In16Se5S7 (Pm)

This crystal was built from In4Se3 (Pnnm) by replacing 58.3% of the Se by S in an ordered pattern.

How was it computed?
We optimised the atoms and lattice with plane-wave LDA in our DFT code, keeping the symmetry. We then ran the hybrid HSE06 (VASP) on the result.

Computing times, on virtual CPUs of a shared Intel Xeon (Granite Rapids) server
Method | k-points | One run
LDA (our DFT code) | 2×2×6 | 5.2 min on 2 CPUs
HSE06 (VASP) | 1×1×3 | not given
One run is the wall time to compute the 28-atom cell from scratch, at fixed geometry with those k-points, plus any analysis of its bands, orbitals and charges, which differs between methods.

The HSE06 k-mesh misses a band edge, which was reached by a step of 0.27 eV along the LDA bands. The formation energy's elemental references include the S8 molecule.

What does the calculation predict?
Property | Method and value
Band gap (eV) | HSE06 gives 0.54
Formation energy (eV/atom) | LDA gives −0.458
Volume per atom (Å³) | LDA gives 24.77

The machine-learned potential SevenNet-0 disagrees on the volume per atom, giving 27.90 Å³. r2SCAN+D4 in our DFT code has no result, as its dispersion term jumps near this geometry.

What is known of its stability?
At 0 K, the machine-learned potential SevenNet-0 finds no imaginary vibration in a supercell of 56 atoms. Its LDA energy of mixing from In4Se3 and In4S3 in the Pnnm structure is +4 meV/atom.

Where are the atoms?
The crystal is monoclinic (Pm). Its primitive cell in POSCAR format:
In16Se5S7
1.0
11.996 0.008 0
0.0099 14.5741 0
0 0 3.9663
S Se In
7 5 16
Direct
0.6617 0.0797 0.5
0.1593 0.4195 0
0.6437 0.7341 0.5
0.1394 0.7681 0
0.6571 0.4131 0.5
0.8432 0.9098 0
0.1569 0.0862 0
0.3401 0.9111 0.5
0.8411 0.589 0
0.3577 0.2674 0.5
0.8579 0.2303 0
0.3508 0.5898 0.5
0.5978 0.5767 0
0.3915 0.4225 0
0.0979 0.9225 0.5
0.8933 0.073 0.5
0.1407 0.5247 0.5
0.8585 0.4743 0.5
0.6426 0.975 0
0.3584 0.0256 0
0.0283 0.6888 0.5
0.9787 0.3146 0.5
0.5325 0.8111 0
0.4806 0.1839 0
0.8392 0.7975 0.5
0.1567 0.197 0.5
0.3371 0.712 0
0.6576 0.3025 0